Crystal record: MgZn5CdS7 (Cm)

MgZn5CdS7 was modelled from MgZn6O7 (Imm2; itself made from ZnO by substitution) by replacing 16.7% of the Zn by Cd in an ordered pattern, then replacing O by S.

Method
We optimised the atoms and lattice with plane-wave HSE06 in our DFT code, keeping the symmetry. For comparison we relaxed it with r2SCAN (our DFT code) and the machine-learned potential MACE-MPA-0.

Computing times, on virtual CPUs of a shared AMD EPYC server
Method | k-points | One run
HSE06 (our DFT code) | 4×3×4 | 2.4 min on 2 CPUs
r2SCAN (our DFT code) | 6×4×6 | 3.6 min on 1 CPU
LMBJ (VASP) | 6×4×6 | not given
r2SCAN+rVV10 (our DFT code) | 6×4×6 | 1.9 min on 1 CPU
G0W0@r2SCAN (VASP) | 3×2×3 | not given
evGW0@r2SCAN (VASP) | 2×2×2 | not given
MACE-MPA-0 | n/a | under 1 s on 1 CPU
One run is the wall time to compute the 14-atom cell from scratch, at fixed geometry with those k-points, plus any analysis of its bands, orbitals and charges, which differs between methods. Semilocal runs correct the energies, forces and stresses of HSE06 (our DFT code) for a coarse k-mesh, and a single run's time leaves them out.

The formation energy's elemental references include the S8 molecule. The HSE06 k-mesh is coarse, which can put its gap about 0.1 eV off.

Properties
Property | HSE06 | r2SCAN | MACE-MPA-0
Band gap (eV) | 3.13 | 2.56 | n/a
Formation energy (eV/atom) | −1.023 | −1.057 | −0.868
Volume per atom (Å³) | 21.05 | 20.73 | 21.38
Bulk modulus (GPa) | n/a | n/a | 65

In HSE06 the gap is direct. The self-consistent evGW0@r2SCAN in the program VASP gives a band gap of 3.47 eV. The hybrid DD-r2SCANH in the program VASP has no result, as it needs a permittivity, and no sound one was reached.

Stability
At 0 K, HSE06 finds no imaginary vibration at the zone centre.

Structure
The crystal is monoclinic (Cm). Its primitive cell in extended XYZ format, in Å:
14
Lattice="-3.8966 0 0 0 -0.0009 -5.5049 1.9483 -13.7384 -2.7547" pbc="T T T"
S -1.948 -0.156 -1.438
S -1.948 -11.702 -7.084
S 0 -9.633 -4.076
S -1.948 -7.787 -6.842
S 0 -5.873 -4.091
S -1.948 -3.984 -1.337
S 0 -2.087 -4.087
Mg 0 -0.096 -5.514
Cd 0 -11.724 -5.493
Zn -1.948 -9.671 -2.75
Zn 0 -7.764 -5.496
Zn -1.948 -5.884 -2.739
Zn 0 -3.977 -5.491
Zn -1.948 -2.101 -2.753